Relaxed structures: FeGe

Shear strain was applied to FeGe between [0001] and [1-100]. The strain is the decrease of the right angle between them, in hundredths of a radian. Only the atoms relaxed in the strained cells.

FeGe (P6/mmm), +1.2% shear strain between [0001] and [1-100], spin-polarized, relaxed in PBEsol (VASP):
{"group": "C2/m", "cell": {"a": 8.486, "b": 4.9, "c": 3.979, "beta": 90.69}, "sites": [["Fe", "2b", 0, 0.5, 0], ["Fe", "4e", 0.25, 0.25, 0], ["Ge", "2a", 0, 0, 0], ["Ge", "4i", 0.1667, 0.5, 0.5]]}

FeGe (P6/mmm), +2.4% shear strain between [0001] and [1-100], spin-polarized, relaxed in PBEsol (VASP):
{"group": "C2/m", "cell": {"a": 8.487, "b": 4.9, "c": 3.979, "beta": 91.38}, "sites": [["Fe", "2b", 0, 0.5, 0], ["Fe", "4e", 0.25, 0.25, 0], ["Ge", "2a", 0, 0, 0], ["Ge", "4i", 0.1667, 0.5, 0.5]]}

FeGe (P6/mmm), +3.6% shear strain between [0001] and [1-100], spin-polarized, relaxed in PBEsol (VASP):
{"group": "C2/m", "cell": {"a": 8.488, "b": 4.9, "c": 3.98, "beta": 92.06}, "sites": [["Fe", "2b", 0, 0.5, 0], ["Fe", "4e", 0.25, 0.25, 0], ["Ge", "2a", 0, 0, 0], ["Ge", "4i", 0.1668, 0.5, 0.5]]}
